Relaxed structures: Sc4Pd2NiZn

In Sc4Pd2NiZn, one Zn atom in 4 was replaced by Ag or Cd. All runs used one cell of 32 atoms, in which the atoms and the lattice relaxed.

Sc4Pd2NiZn (R-3m), relaxed in r2SCAN+SOC:
{"group": "R-3m", "cell": {"a": 4.629, "c": 22.621}, "sites": [["Ni", "3a", 0, 0, 0], ["Pd", "6c", 0, 0, 0.2477], ["Sc", "6c", 0, 0, 0.1207], ["Sc", "6c", 0, 0, 0.3713], ["Zn", "3b", 0, 0, 0.5]]}

Ag substituting for Zn in Sc4Pd2NiZn (R-3m), 1 in 4, relaxed in r2SCAN:
{"group": "R-3m", "cell": {"a": 9.275, "c": 22.656}, "sites": [["Ag", "3b", 0, 0, 0.5], ["Ni", "3a", 0, 0, 0], ["Ni", "9e", 0, 0.5, 0], ["Pd", "6c", 0, 0, 0.2473], ["Pd", "18h", 0.0017, 0.5008, 0.7519], ["Sc", "6c", 0, 0, 0.1207], ["Sc", "6c", 0, 0, 0.3701], ["Sc", "18h", 0.001, 0.5005, 0.6287], ["Sc", "18h", 0.0019, 0.501, 0.8798], ["Zn", "9d", 0, 0.5, 0.5]]}

Ag substituting for Zn in Sc4Pd2NiZn (R-3m), 1 in 4, relaxed in PBEsol:
{"group": "R-3m", "cell": {"a": 9.199, "c": 22.457}, "sites": [["Ag", "3b", 0, 0, 0.5], ["Ni", "3a", 0, 0, 0], ["Ni", "9e", 0, 0.5, 0], ["Pd", "6c", 0, 0, 0.2471], ["Pd", "18h", 0.0015, 0.5007, 0.7524], ["Sc", "6c", 0, 0, 0.1207], ["Sc", "6c", 0, 0, 0.3701], ["Sc", "18h", 0.0009, 0.5004, 0.6288], ["Sc", "18h", 0.0018, 0.5009, 0.8798], ["Zn", "9d", 0, 0.5, 0.5]]}

Ag substituting for Zn in Sc4Pd2NiZn (R-3m), 1 in 4, relaxed in r2SCAN+SOC:
{"group": "R-3m", "cell": {"a": 9.271, "c": 22.659}, "sites": [["Ag", "3b", 0, 0, 0.5], ["Ni", "3a", 0, 0, 0], ["Ni", "9e", 0, 0.5, 0], ["Pd", "6c", 0, 0, 0.2477], ["Pd", "18h", 0.0014, 0.5007, 0.7518], ["Sc", "6c", 0, 0, 0.1208], ["Sc", "6c", 0, 0, 0.3702], ["Sc", "18h", 0.001, 0.5005, 0.6286], ["Sc", "18h", 0.002, 0.501, 0.8797], ["Zn", "9d", 0, 0.5, 0.5]]}

Cd substituting for Zn in Sc4Pd2NiZn (R-3m), 1 in 4, relaxed in r2SCAN:
{"group": "R-3m", "cell": {"a": 9.293, "c": 22.704}, "sites": [["Cd", "3b", 0, 0, 0.5], ["Ni", "3a", 0, 0, 0], ["Ni", "9e", 0, 0.5, 0], ["Pd", "6c", 0, 0, 0.247], ["Pd", "18h", 0.0011, 0.5005, 0.2471], ["Sc", "6c", 0, 0, 0.1202], ["Sc", "6c", 0, 0, 0.3687], ["Sc", "18h", 0.0027, 0.5014, 0.629], ["Sc", "18h", 0.006, 0.503, 0.8807], ["Zn", "9d", 0, 0.5, 0.5]]}

Cd substituting for Zn in Sc4Pd2NiZn (R-3m), 1 in 4, relaxed in PBEsol:
{"group": "R-3m", "cell": {"a": 9.218, "c": 22.498}, "sites": [["Cd", "3b", 0, 0, 0.5], ["Ni", "3a", 0, 0, 0], ["Ni", "9e", 0, 0.5, 0], ["Pd", "6c", 0, 0, 0.2468], ["Pd", "18h", 0.0009, 0.5005, 0.2468], ["Sc", "6c", 0, 0, 0.1203], ["Sc", "6c", 0, 0, 0.3687], ["Sc", "18h", 0.0025, 0.5013, 0.6291], ["Sc", "18h", 0.0058, 0.5029, 0.8807], ["Zn", "9d", 0, 0.5, 0.5]]}

Cd substituting for Zn in Sc4Pd2NiZn (R-3m), 1 in 4, relaxed in r2SCAN+SOC:
{"group": "R-3m", "cell": {"a": 9.292, "c": 22.692}, "sites": [["Cd", "3b", 0, 0, 0.5], ["Ni", "3a", 0, 0, 0], ["Ni", "9e", 0, 0.5, 0], ["Pd", "6c", 0, 0, 0.2473], ["Pd", "18h", 0.0011, 0.5006, 0.2473], ["Sc", "6c", 0, 0, 0.1203], ["Sc", "6c", 0, 0, 0.3688], ["Sc", "18h", 0.0027, 0.5014, 0.6289], ["Sc", "18h", 0.006, 0.503, 0.8806], ["Zn", "9d", 0, 0.5, 0.5]]}
